Computed properties of Ga2Se3S2 (Cm)

This crystal was derived from Ga2Se5 (C2/m) by replacing 40% of the Se by S in an ordered pattern.

r2SCAN+D3(BJ): meta-GGA DFT (our DFT code), gave the structure
HSE06+D3(BJ): hybrid DFT (our DFT code), relaxed for itself
rVV10: plane-wave DFT (our DFT code), relaxed for itself
MACE-MPA-0+D3(BJ): machine-learned potential, relaxed for itself

Computing times, on virtual CPUs of a shared AMD EPYC server
Method | k-points | One run
r2SCAN+D3(BJ) (our DFT code) | 7×7×7 | 2.9 min on 1 CPU
r2SCAN+D3(BJ) (GPAW) | 7×7×7 | not given
rVV10 (our DFT code) | 7×7×7 | 2.1 min on 1 CPU
HSE06+D3(BJ) (our DFT code) | 4×4×4 | 65 s on 2 CPUs
MACE-MPA-0+D3(BJ) | n/a | under 1 s on 1 CPU
One run is the wall time to compute the 7-atom cell from scratch, at fixed geometry with those k-points, plus any analysis of its bands, orbitals and charges, which differs between methods. Semilocal runs correct the energies, forces and stresses of HSE06+D3(BJ) (our DFT code) for a coarse k-mesh, and a single run's time leaves them out.

A machine-learned potential finds that this structure, once disturbed, distorts and gains at least 25 meV per atom. The formation energy's elemental references include the S8 molecule. HSE06+D3(BJ) (our DFT code): In tests on layered crystals, this functional made a layer's own lattice about 1% too small, and put the layers about 3% too close. The HSE06+D3(BJ) k-mesh is coarse, which can put its gap about 0.05 eV off.

Property | r2SCAN+D3(BJ) | HSE06+D3(BJ) | rVV10 | MACE-MPA-0+D3(BJ)
Band gap (eV) | 1.31 | 1.58 | 0.87 | n/a
Formation energy (eV/atom) | −0.451 | −0.447 | −0.375 | −0.399
Volume per atom (Å³) | 23.50 | 22.17 | 24.28 | 23.53
Harmonic-mean electron mass (m_e) | 0.251 | 0.224 | 0.189 | n/a
Harmonic-mean hole mass (m_e) | 0.38 | 0.32 | 0.35 | n/a

In r2SCAN+D3(BJ) the gap is indirect; the valence edge is mainly Se p; the conduction edge is mainly S p and Se p. rMGGAC in the program VASP has no result, as it failed a test of convergence.

At 0 K, r2SCAN+D3(BJ) finds it unstable, with imaginary vibration at the zone centre (down to 187i cm⁻¹).

The crystal is monoclinic (Cm). Its primitive cell in POSCAR format:
Ga2Se3S2
1.0
0 -3.6701 0
-6.1753 1.8351 0.0064
-0.9332 1.8351 -7.2558
Ga S Se
2 2 3
Direct
0.6214 0.8496 0.3932
0.3779 0.1533 0.6025
0.0017 0.0055 0.998
0.8189 0.2303 0.4076
0.178 0.7512 0.6047
0.5859 0.282 0.8898
0.4161 0.7281 0.1042